Relaxed structures: YAgOSe

In YAgOSe, every Ag atom was replaced by Cu, In or Au. Each began in the structure of YAgOSe, and the atoms and the lattice relaxed within its symmetry.

YAuOSe (R3m), held on the lattice of YAgOSe, relaxed in PBEsol (VASP):
{"group": "R3m", "cell": {"a": 3.802, "c": 17.36}, "sites": [["Au", "3a", 0, 0, 0.2464], ["O", "3a", 0, 0, 0.0313], ["Se", "3a", 0, 0, 0.5046], ["Y", "3a", 0, 0, 0.7178]]}
